Relaxed structures: SiC

One point defect at a time was put into SiC: Si vacancy; C-on-Si antisite; F interstitial. The perfect cell has 28 atoms. Its lattice was held, and the atoms relaxed.

SiC (Cmmm), relaxed in PBE+D3(BJ) (GPAW):
{"group": "Cmmm", "cell": {"a": 3.801, "b": 9.662, "c": 3.153}, "sites": [["C", "4i", 0, 0.0709, 0], ["Si", "4j", 0, 0.1772, 0.5]]}

A neutral C-on-Si antisite in SiC (Cmmm), 28-atom cell, relaxed in PBE+D3(BJ) (GPAW):
28
Lattice="5.871 -3.1527 4.6234 5.5244 -3.1527 -5.0325 1.7259 6.3054 -4.8961" pbc="T T T"
Si 7.264 1.624 -8.196
Si 9.241 1.565 -6.905
Si 5.416 1.48 -6.667
C 9.299 0 -5.838
C 5.614 3.137 -5.792
C 5.489 -0.078 -5.54
C 9.348 0 -4.466
C 5.611 3.098 -4.418
C 5.542 -2.93 -4.164
C 5.569 -0.222 -4.165
Si 9.285 -1.621 -3.462
Si 9.483 1.621 -3.469
C 5.585 -1.576 -3.354
Si 5.635 1.529 -3.303
Si 7.275 -1.563 -2.121
Si 3.987 -1.589 -2.003
Si 3.755 1.588 -1.874
Si 7.588 1.672 -1.911
C 7.437 -3.124 -1.023
C 7.453 0.016 -1.024
C 3.904 -0.029 -0.896
C 7.589 -3.11 0.344
C 7.554 0.055 0.347
C 3.851 -0.043 0.478
Si 7.624 -1.534 1.409
Si 3.892 -1.619 1.543
Si 5.812 -1.576 2.978
C 5.869 -3.075 4.115

A neutral F interstitial in SiC (Cmmm), 28-atom cell, relaxed in PBE+D3(BJ) (GPAW):
29
Lattice="5.871 -3.1527 4.6234 5.5244 -3.1527 -5.0325 1.7259 6.3054 -4.8961" pbc="T T T"
C 7.325 3.085 -9.25
Si 7.402 1.526 -8.203
Si 5.466 1.522 -6.796
Si 9.518 1.513 -6.656
C 9.118 -0.127 -5.835
C 5.444 3.095 -5.78
C 5.499 -0.016 -5.732
C 9.152 -0.11 -4.465
C 5.538 -0.021 -4.363
C 5.495 3.095 -4.409
Si 9.285 -1.677 -3.457
Si 9.29 1.507 -3.501
Si 5.526 -1.617 -3.375
Si 5.531 1.548 -3.339
Si 7.416 -1.622 -1.966
Si 7.5 1.528 -1.974
Si 3.665 -1.639 -1.906
Si 3.619 1.511 -1.886
C 7.509 -0.041 -0.959
C 7.608 3.09 -0.966
C 7.367 -3.16 -0.929
C 3.691 -0.067 -0.882
F 9.267 -4.787 -0.716
C 7.402 -3.178 0.439
C 7.576 -0.035 0.415
C 3.746 -0.063 0.489
Si 7.515 -1.609 1.44
Si 3.82 -1.636 1.481
Si 5.709 -1.614 2.952
